Monoclinic Mg3Y2CuAu from first principles

This crystal was derived from Mg3Y2Cu2 (Cmmm) by replacing 50% of the Cu by Au in an ordered pattern, then rearranging the Au and Cu atoms into a pattern of space group C2.

Method
PBEsol: plane-wave DFT (our DFT code), gave the structure
HSE06: hybrid DFT (our DFT code), at the PBEsol geometry

Computing times, on virtual CPUs of a shared AMD EPYC server
Method | k-points | One run
PBEsol (our DFT code) | 6×4×4 | 2.5 min on 2 CPUs
MGGAC (VASP) | 6×4×4 | not given
r2SCAN (our DFT code) | 6×4×4 | 1.7 min on 2 CPUs
HSE06 (our DFT code) | 6×4×4 | 91 s on 16 CPUs
One run is the wall time to compute the 21-atom cell from scratch, at fixed geometry with those k-points, plus any analysis of its bands, orbitals and charges, which differs between methods.

HSE06 tends to make a metal's bands too wide and its moments too large, so a GGA is often nearer to measurement. The density of states is a broadened average over interpolated bands, and can be 20% or more from the value at the Fermi level itself. The k-mesh alone can make changes of about 3% in the density of states, so its trend here is hardly resolved.

Properties
Formation energy (eV/atom): PBEsol gives −0.329
Volume per atom (Å³): PBEsol gives 22.61
Density of states within 0.4 eV of E_F (states/eV per atom): PBEsol gives 0.63, HSE06 gives 0.49

It has no band gap in PBEsol. It has none in HSE06 either. Local-orbital rev-vdW-DF2 in the program CP2K has no result, as it failed a test of convergence.

Stability
At 0 K, the machine-learned potential SevenNet-l3i5 finds no imaginary vibration in a supercell of 42 atoms. In PBEsol another ordering, of space group C2, lies 4 meV/atom lower.

Structure
data_Mg3Y2CuAu
_symmetry_space_group_name_H-M 'C2'
_symmetry_Int_Tables_number 5
_cell_length_a 8.262
_cell_length_b 20.461
_cell_length_c 5.642
_cell_angle_alpha 90
_cell_angle_beta 95.28
_cell_angle_gamma 90
loop_
_atom_site_label
_atom_site_fract_x
_atom_site_fract_y
_atom_site_fract_z
Mg1 0.1664 0.1656 0.3339
Mg2 0 0.6678 0
Mg3 0.3357 0.7417 0.1604
Mg4 0 0.745 0.5
Mg5 0 0.5921 0.5
Mg6 0.1679 0.0875 0.8279
Au1 0.336 0.8761 0.1479
Cu1 0 0.8816 0.5
Au2 0 0.4597 0.5
Cu2 0.3306 0.4534 0.1839
Y1 0 0.4966 0
Y2 0.16 0.9923 0.3211
Y3 0.1736 0.3384 0.3489
Y4 0 0.8412 0